Monoclinic VSnSSe3 from first principles

This crystal was derived from VPtSSe3 (Pm; itself made from PtSe2 by substitution) by replacing Pt by Sn.

Structure relaxed by PBE+D3(BJ) in the program GPAW.

Computing times, on virtual CPUs of a shared server
Method | k-points | One run
PBE+D3(BJ) (GPAW) | 7×11×7 | 4 min on 8 CPUs
One run is the wall time to compute the 6-atom cell from scratch, at fixed geometry with those k-points, plus any analysis of its bands, orbitals and charges, which differs between methods.

The density of states is a broadened average over interpolated bands, and can be 20% or more from the value at the Fermi level itself. The formation energy's elemental references include the S8 molecule. The spins were started parallel, and another order may lie lower.

Method | Formation energy (eV/atom) | Spin moment per atom (μB) | Volume per atom (Å³) | Density of states at E_F (states/eV per atom)
PBE+D3(BJ) | −0.502 | 0.13 | 21.89 | 0.51

It has no band gap in PBE+D3(BJ), and the states at the Fermi level are mainly V d and Se p.

The crystal is monoclinic (Pm). Its primitive cell in fractional coordinates:
a, b, c = 5.719, 3.505, 6.554 Å; α, β, γ = 90°, 88.26°, 90°
S 0.7616 0.5 0.8488
V 0.9695 0 0.9978
Se 0.7249 0 0.311
Se 0.2535 0.5 0.1393
Se 0.2737 0 0.7056
Sn 0.0167 0.5 0.4975